Computed properties of NbTi5C6 (C2/m)

The starting structure is a calculated one from the Alexandria database (agm006120112).

Structure relaxed by r2SCAN in our DFT code. Also run on that structure: the hybrid HSE06 (our DFT code). Relaxed separately: PBEsol (our DFT code).

Computing times, on virtual CPUs of a shared AMD EPYC server
Method | k-points | One run
r2SCAN (our DFT code) | 7×7×6 | 76 s on 1 CPU
r2SCAN (VASP) | 7×7×6 | not given
PBEsol (our DFT code) | 7×7×6 | 51 s on 1 CPU
r2SCAN+SOC (our DFT code) | 7×7×6 | 1.6 min on 2 CPUs
v2-sregTM (VASP) | 7×7×6 | not given
HSE06 (our DFT code) | 7×7×6 | 1.7 min on 6 CPUs
One run is the wall time to compute the 12-atom cell from scratch, at fixed geometry with those k-points, plus any analysis of its bands, orbitals and charges, which differs between methods.

The formation energy's elemental references include diamond-cubic C. HSE06 tends to make a metal's bands too wide and its moments too large, so a GGA is often nearer to measurement. The density of states is a broadened average over interpolated bands, and can be 20% or more from the value at the Fermi level itself.

The crystal is monoclinic (C2/m). Its primitive cell in fractional coordinates:
a, b, c = 5.334, 5.334, 5.336 Å; α, β, γ = 99.6°, 99.6°, 120.02°
C 0.2479 0.2479 0.7513
C 0.7521 0.7521 0.2487
C 0.0801 0.416 0.2481
C 0.9199 0.584 0.7519
C 0.584 0.9199 0.7519
C 0.416 0.0801 0.2481
Ti 0 0 0
Ti 0.6674 0.3326 0
Ti 0.3326 0.6674 0
Ti 0.8335 0.1665 0.5
Ti 0.1665 0.8335 0.5
Nb 0.5 0.5 0.5

Property | Method and value
Formation energy (eV/atom) | r2SCAN gives −1.014, PBEsol gives −0.904
Volume per atom (Å³) | r2SCAN gives 10.33, PBEsol gives 10.09
Bulk modulus (GPa) | PBEsol gives 277
Density of states within 0.4 eV of E_F (states/eV per atom) | r2SCAN gives 0.20, HSE06 gives 0.15, PBEsol gives 0.22
Shear modulus (GPa) | PBEsol gives 204
Debye temperature from elasticity (K) | PBEsol gives 922

It has no band gap in r2SCAN, and the states at the Fermi level are mainly Ti d and C p. It has none in HSE06 either.

At 0 K, PBEsol finds no imaginary vibration at the zone centre.